Crystal record: ScSn2SbTe5 (P3m1)

ScSn2SbTe5 was modelled from ScGe2SbTe5 (P3m1; itself made from Ge2Sb2Te5 by substitution) by replacing Ge by Sn.

How was it computed?
rVV10: plane-wave DFT, gave the structure

Computing times, on virtual CPUs of a shared Intel Xeon (Granite Rapids) server
Method | k-points | One run
rVV10 | 7×7×2 | 2.7 min on 1 CPU
One run is the wall time to compute the 9-atom cell from scratch, at fixed geometry with those k-points, plus any analysis of its bands, orbitals and charges, which differs between methods.

The geometry comes from the rVV10 functional, which tends to make lattice constants too large, by up to about 3%.

What does the calculation predict?
Property | rVV10
Formation energy (eV/atom) | −0.483
Volume per atom (Å³) | 32.98
Bulk modulus (GPa) | 39

What is known of its stability?
At 0 K, rVV10 finds no imaginary vibration at the zone centre.

Where are the atoms?
Trigonal, P3m1 (No. 156), with a = 4.393 Å, c = 17.761 Å
Sc 1a (0, 0, 0.3281)
Sn 1b (1/3, 2/3, 0.8885), 1c (2/3, 1/3, 0.1093)
Sb 1a (0, 0, 0.6650)
Te 1a (0, 0, 0.0072), 1c (2/3, 1/3, 0.7870), 1b (1/3, 2/3, 0.2304), 1b (1/3, 2/3, 0.5724), 1c (2/3, 1/3, 0.4121)

Sc has 6 Te at 2.94 to 3.07 Å; Sn has 6 Te at 3.11 to 3.33 Å; Sb has 6 Te at 3.02 to 3.34 Å.